Te2MoSe9 (Cmmm)

Te2MoSe9 was derived from W2MoO9 (Cmmm; itself made from WO3 by substitution) by replacing W by Te, then replacing O by Se.

How was it computed?
The geometry is from PBE (VASP, 520 eV cutoff) under symmetry constraints. Values from the machine-learned potential PET-MAD-S 1.6 follow a separate relaxation.

Computing times, on virtual CPUs of a shared server
Method | k-points | One run
PBE (VASP) | 4×4×7 | 3 min on 16 CPUs
r2SCAN (VASP) | 4×4×7 | 5.8 min on 16 CPUs
PET-MAD-S 1.6 | n/a | under 1 s on 1 CPU
One run is the wall time to compute the 12-atom cell from scratch, at fixed geometry with those k-points, plus any analysis of its bands, orbitals and charges, which differs between methods.

An atom moved by 1.4 Å as the cell relaxed, so its bonds may not be those that it was built with. The cell's proportions changed by 60% as it relaxed. A machine-learned potential finds that this structure, once disturbed, distorts and gains at least 358 meV per atom. The density of states is a broadened average over interpolated bands, and can be 20% or more from the value at the Fermi level itself.

Where are the atoms?
The crystal is orthorhombic (Cmmm). Its primitive cell in extended XYZ format, in Å:
12
Lattice="0 -11.1303 -3.9773 0 11.1303 -3.9773 5.1814 0 0" pbc="T T T"
Se 0 1.191 -1.738
Se 0 1.191 -6.217
Se 0 -1.191 -6.217
Se 0 -7.482 -3.977
Se 2.591 5.565 -1.989
Se 2.591 -5.565 -1.989
Se 2.591 0 -3.977
Se 0 7.482 -3.977
Se 0 -1.191 -1.738
Mo 0 0 -3.977
Te 0 5.565 -1.989
Te 0 -5.565 -1.989

What is known of its stability?
At 0 K, PET-MAD-S 1.6 finds it unstable, with imaginary vibration at the zone centre (down to 289i cm⁻¹). In PBE it is unstable against its elements.

What does the calculation predict?
Property | Method and value
Formation energy (eV/atom) | PBE gives 0.378
Volume per atom (Å³) | PBE gives 38.23, PET-MAD-S 1.6 gives 37.99
Density of states within 0.4 eV of E_F (states/eV per atom) | PBE gives 1.07

It has no band gap in PBE, and the states at the Fermi level are mainly Se p.